Relaxed structures: Bi2Sb2S3Te3

In a sheet of Bi2Sb2S3Te3, one S atom in 6 (next to 3 Sb) was replaced by P, Cl or Br. All runs used one cell of 20 atoms, in which the atoms and the in-plane lattice relaxed.

A sheet of Bi2Sb2S3Te3, relaxed in PBEsol (GPAW):
20
Lattice="7.1065 4.1074 0 -7.1065 4.1074 0 0 0 20.1923" pbc="T T F"
Te -2.323 4.107 6.493
Te 4.783 4.107 6.493
S 1.163 2.054 6.767
S 1.163 6.161 6.767
Sb -4.862 4.107 8.136
Sb 2.244 4.107 8.136
Sb -1.035 2.054 8.176
Sb -1.035 6.161 8.176
Te -3.548 2.054 10.008
S -7.086 4.107 9.987
S 0.02 4.107 9.987
Te -3.548 6.161 10.008
Bi 1.056 2.054 11.879
Bi 1.056 6.161 11.879
Bi -2.272 4.107 12.069
Bi 4.835 4.107 12.069
S -1.173 2.054 13.48
S -1.173 6.161 13.48
Te -4.792 4.107 13.701
Te 2.314 4.107 13.701

P substituting for S (next to 3 Sb) in a sheet of Bi2Sb2S3Te3, 1 in 6, spin-polarized, relaxed in PBEsol (GPAW):
20
Lattice="7.0985 4.0674 0 -7.0985 4.0674 0 0 0 20.1923" pbc="T T F"
Te 4.77 4.045 6.501
Te -2.328 4.089 6.501
P 1.147 2.034 6.662
S 1.128 6.101 6.758
Sb -1.001 2.034 8.14
Sb 2.22 4.013 8.053
Sb -4.879 4.122 8.053
Sb -1.024 6.101 8.267
Te -3.544 2.034 9.998
Te 3.536 2.034 10.002
S 0 4.074 10.009
S 0 8.128 10.009
Bi 1.071 2.034 11.94
Bi 1.1 6.101 11.893
Bi -2.272 4.05 12.063
Bi 4.827 4.085 12.063
S -1.149 2.034 13.516
S -1.153 6.101 13.458
Te -4.773 4.068 13.752
Te 2.325 4.067 13.752

Cl substituting for S (next to 3 Sb) in a sheet of Bi2Sb2S3Te3, 1 in 6, spin-polarized, relaxed in PBEsol (GPAW):
20
Lattice="7.0923 4.2158 0 -7.0923 4.2158 0 0 0 20.1923" pbc="T T F"
Cl 1.193 2.108 6.544
Te -2.267 4.181 6.596
Te 4.826 4.251 6.596
S 1.257 6.324 6.829
Sb -4.786 4.125 8.119
Sb 2.306 4.306 8.119
Sb -1.044 2.108 8.286
Sb -1.008 6.324 8.311
Te -3.527 2.108 9.93
Te 3.53 2.108 9.974
S -0.012 4.28 10.044
S -0.012 8.368 10.044
Bi 1 2.108 11.854
Bi 1.029 6.324 11.938
Bi 4.807 4.179 12.04
Bi -2.285 4.253 12.04
S -1.245 2.108 13.376
S -1.19 6.324 13.429
Te 2.26 4.16 13.662
Te -4.832 4.271 13.662

Br substituting for S (next to 3 Sb) in a sheet of Bi2Sb2S3Te3, 1 in 6, spin-polarized, relaxed in PBEsol (GPAW):
20
Lattice="7.101 4.2223 0 -7.101 4.2223 0 0 0 20.1923" pbc="T T F"
Br 1.236 2.111 6.347
Te -2.272 4.185 6.612
Te 4.829 4.259 6.612
S 1.258 6.333 6.841
Sb -4.788 4.123 8.123
Sb 2.313 4.321 8.123
Sb -1.056 2.111 8.298
Sb -1.013 6.333 8.339
Te -3.525 2.111 9.946
Te 3.529 2.111 9.982
S -0.02 4.293 10.059
S -0.02 8.374 10.059
Bi 0.996 2.111 11.865
Bi 1.028 6.333 11.949
Bi 4.813 4.182 12.045
Bi -2.288 4.263 12.045
S -1.251 2.111 13.378
S -1.19 6.333 13.436
Te 2.26 4.165 13.667
Te -4.841 4.28 13.667
